Relaxed structures: SiC

Biaxial strain was applied to SiC in the (0001) plane. Positive strain is tensile. The atoms and the rest of the lattice relaxed, so that the only stress is the imposed one.

SiC (P63mc), +4.5% biaxial strain in the (0001) plane, relaxed in PBEsol (VASP):
{"group": "P6_3mc", "cell": {"a": 3.219, "c": 14.986}, "sites": [["C", "2a", 0, 0, 0.3735], ["C", "2b", "1/3", "2/3", 0.0408], ["C", "2b", "1/3", "2/3", 0.7073], ["Si", "2a", 0, 0, 0.0004], ["Si", "2b", "1/3", "2/3", 0.1673], ["Si", "2b", "1/3", "2/3", 0.8338]]}

SiC (P63mc), +4.5% biaxial strain in the (0001) plane, other dimensions held, relaxed in PBEsol (VASP):
{"group": "P6_3mc", "cell": {"a": 3.219, "c": 15.115}, "sites": [["C", "2a", 0, 0, 0.3737], ["C", "2b", "1/3", "2/3", 0.041], ["C", "2b", "1/3", "2/3", 0.7074], ["Si", "2a", 0, 0, 0.0003], ["Si", "2b", "1/3", "2/3", 0.1671], ["Si", "2b", "1/3", "2/3", 0.8336]]}
